Relaxed structures: Pd2NiGe4

Films of Pd2NiGe4 with (11-20) faces were cut to different thicknesses. Each has the bulk's composition, and bare surfaces. Indices refer to the conventional cell of the ordered crystal (R-3m). The in-plane lattice was held at the bulk's, and all atoms relaxed.

The (11-20) surface of Pd2NiGe4 (R-3m), 3.9 Å film, relaxed in r2SCAN:
14
Lattice="9.1657 0.0151 0 -1.6377 6.4851 0 0 0 14.927" pbc="T T F"
Ge 3.373 1.908 6.401
Ge 4.155 4.593 6.401
Pd 5.755 2.694 6.517
Pd 1.773 3.806 6.517
Ni -0.819 3.243 6.786
Ge 7.59 1.105 6.908
Ge -0.062 5.396 6.908
Ge 0.757 2.153 8.019
Ge 6.771 4.347 8.019
Ni 0 0 8.141
Pd 2.592 0.564 8.41
Pd 4.937 5.937 8.41
Ge 4.974 1.35 8.526
Ge 2.554 5.15 8.526

The (11-20) surface of Pd2NiGe4 (R-3m), 3.9 Å film, relaxed in PBEsol:
14
Lattice="9.0866 -0.0002 0 -1.6343 6.4718 0 0 0 14.927" pbc="T T F"
Ge 3.32 1.889 6.4
Ge 4.133 4.583 6.4
Pd 5.696 2.663 6.486
Pd 1.757 3.809 6.486
Ni -0.817 3.236 6.812
Ge 7.492 1.063 6.881
Ge -0.04 5.409 6.881
Ge 0.777 2.173 8.046
Ge 6.675 4.299 8.046
Ni 0 0 8.115
Pd 2.574 0.573 8.441
Pd 4.879 5.899 8.441
Ge 4.95 1.347 8.527
Ge 2.503 5.125 8.527

The (11-20) surface of Pd2NiGe4 (R-3m), 5.8 Å film, relaxed in r2SCAN:
21
Lattice="9.1657 0.0151 0 -1.6377 6.4851 0 0 0 16.854" pbc="T T F"
Ge 3.358 1.955 6.294
Ge 4.17 4.545 6.294
Pd 5.829 2.706 6.578
Pd 1.699 3.794 6.578
Ge 7.77 1.035 6.759
Ge -0.242 5.465 6.759
Ni -0.819 3.243 7.041
Ni 0 0 8.427
Pd 2.564 0.495 8.427
Ge 4.908 1.41 8.427
Ge 0.801 2.32 8.427
Ge 6.727 4.18 8.427
Ge 2.62 5.09 8.427
Pd 4.964 6.005 8.427
Ni -0.819 3.243 9.813
Ge 7.77 1.035 10.095
Ge -0.242 5.465 10.095
Pd 5.829 2.706 10.276
Pd 1.699 3.794 10.276
Ge 3.358 1.955 10.56
Ge 4.17 4.545 10.56

The (11-20) surface of Pd2NiGe4 (R-3m), 5.8 Å film, relaxed in PBEsol:
21
Lattice="9.0866 -0.0002 0 -1.6343 6.4718 0 0 0 16.854" pbc="T T F"
Ge 3.315 1.928 6.301
Ge 4.137 4.543 6.301
Pd 5.77 2.693 6.555
Pd 1.682 3.779 6.555
Ge 7.675 1.017 6.771
Ge -0.223 5.454 6.771
Ni -0.817 3.236 7.053
Ni 0 0 8.427
Pd 2.554 0.515 8.427
Ge 4.9 1.404 8.427
Ge 0.817 2.324 8.427
Ge 6.636 4.148 8.427
Ge 2.552 5.068 8.427
Pd 4.898 5.957 8.427
Ni -0.817 3.236 9.801
Ge 7.675 1.017 10.083
Ge -0.223 5.454 10.083
Pd 5.77 2.693 10.299
Pd 1.682 3.779 10.299
Ge 3.315 1.928 10.553
Ge 4.137 4.543 10.553

The (11-20) surface of Pd2NiGe4 (R-3m), 7.7 Å film, relaxed in r2SCAN:
28
Lattice="9.1657 0.0151 0 -1.6377 6.4851 0 0 0 18.781" pbc="T T F"
Ge 3.294 1.988 6.242
Ge 4.234 4.513 6.242
Pd 5.827 2.614 6.594
Pd 1.701 3.887 6.594
Ge 8.188 0.95 6.806
Ge -0.66 5.55 6.806
Ni -0.819 3.243 7.075
Pd 2.503 0.463 8.304
Pd 5.025 6.038 8.304
Ge 4.928 1.348 8.399
Ge 0.844 2.341 8.389
Ge 6.684 4.159 8.389
Ge 2.6 5.152 8.399
Ni 0 0 8.902
Ni -0.819 3.243 9.879
Ge 7.503 0.916 10.392
Ge 3.419 1.91 10.382
Ge 4.109 4.59 10.382
Ge 0.025 5.584 10.392
Pd 5.844 2.795 10.477
Pd 1.684 3.705 10.477
Ni 0 0 11.706
Ge 0.159 2.307 11.975
Ge 7.369 4.193 11.975
Pd 2.52 0.644 12.187
Pd 5.008 5.856 12.187
Ge 5.053 1.27 12.539
Ge 2.476 5.23 12.539

The (11-20) surface of Pd2NiGe4 (R-3m), 7.7 Å film, relaxed in PBEsol:
28
Lattice="9.0866 -0.0002 0 -1.6343 6.4718 0 0 0 18.781" pbc="T T F"
Ge 3.259 1.968 6.261
Ge 4.194 4.504 6.261
Pd 5.781 2.598 6.571
Pd 1.672 3.874 6.571
Ge 8.078 0.94 6.823
Ge -0.625 5.532 6.823
Ni -0.817 3.236 7.082
Pd 2.498 0.476 8.308
Pd 4.955 5.995 8.308
Ge 4.922 1.356 8.407
Ge 0.847 2.346 8.401
Ge 6.605 4.126 8.401
Ge 2.53 5.115 8.407
Ni 0 0 8.906
Ni -0.817 3.236 9.875
Ge 7.422 0.89 10.38
Ge 3.347 1.879 10.374
Ge 4.105 4.592 10.374
Ge 0.03 5.582 10.38
Pd 5.772 2.759 10.473
Pd 1.68 3.712 10.473
Ni 0 0 11.699
Ge 0.192 2.296 11.958
Ge 7.261 4.175 11.958
Pd 2.489 0.638 12.21
Pd 4.964 5.834 12.21
Ge 5.011 1.268 12.52
Ge 2.441 5.204 12.52

The (11-20) surface of Pd2NiGe4 (R-3m), 9.6 Å film, relaxed in r2SCAN:
35
Lattice="9.1657 0.0151 0 -1.6377 6.4851 0 0 0 20.708" pbc="T T F"
Ge 3.362 1.973 6.209
Ge 4.166 4.527 6.209
Pd 5.855 2.808 6.635
Pd 1.673 3.692 6.635
Ge 8.196 0.933 6.779
Ni -0.819 3.243 6.835
Ge -0.668 5.567 6.779
Pd 2.488 0.537 8.238
Pd 5.04 5.963 8.238
Ge 4.959 1.339 8.301
Ge 2.569 5.161 8.301
Ge 0.571 2.367 8.515
Ge 6.957 4.133 8.515
Ni 0 0 8.88
Ge 7.568 0.872 10.354
Ge 3.273 1.881 10.354
Pd 5.803 2.647 10.354
Ni -0.819 3.243 10.354
Pd 1.725 3.853 10.354
Ge 4.255 4.62 10.354
Ge -0.04 5.628 10.354
Ni 0 0 11.828
Ge 0.571 2.367 12.193
Ge 6.957 4.133 12.193
Ge 4.959 1.339 12.407
Ge 2.569 5.161 12.407
Pd 2.488 0.537 12.47
Pd 5.04 5.963 12.47
Ge 8.196 0.933 13.929
Ni -0.819 3.243 13.873
Ge -0.668 5.567 13.929
Pd 5.855 2.808 14.073
Pd 1.673 3.692 14.073
Ge 3.362 1.973 14.499
Ge 4.166 4.527 14.499

The (11-20) surface of Pd2NiGe4 (R-3m), 9.6 Å film, relaxed in PBEsol:
35
Lattice="9.0866 -0.0002 0 -1.6343 6.4718 0 0 0 20.708" pbc="T T F"
Ge 3.334 1.954 6.228
Ge 4.118 4.517 6.228
Pd 5.808 2.791 6.611
Pd 1.644 3.68 6.611
Ge 8.078 0.925 6.791
Ge -0.626 5.547 6.791
Ni -0.817 3.236 6.854
Pd 2.47 0.561 8.238
Pd 4.982 5.91 8.238
Ge 4.959 1.333 8.309
Ge 2.493 5.139 8.309
Ge 0.588 2.372 8.526
Ge 6.865 4.1 8.526
Ni 0 0 8.876
Ge 7.488 0.849 10.354
Ge 3.222 1.859 10.354
Pd 5.743 2.63 10.354
Ni -0.817 3.236 10.354
Pd 1.709 3.842 10.354
Ge 4.23 4.613 10.354
Ge -0.036 5.623 10.354
Ni 0 0 11.832
Ge 0.588 2.372 12.182
Ge 6.865 4.1 12.182
Ge 4.959 1.333 12.399
Ge 2.493 5.139 12.399
Pd 2.47 0.561 12.47
Pd 4.982 5.91 12.47
Ge 8.078 0.925 13.917
Ni -0.817 3.236 13.854
Ge -0.626 5.547 13.917
Pd 5.808 2.791 14.097
Pd 1.644 3.68 14.097
Ge 3.334 1.954 14.48
Ge 4.118 4.517 14.48
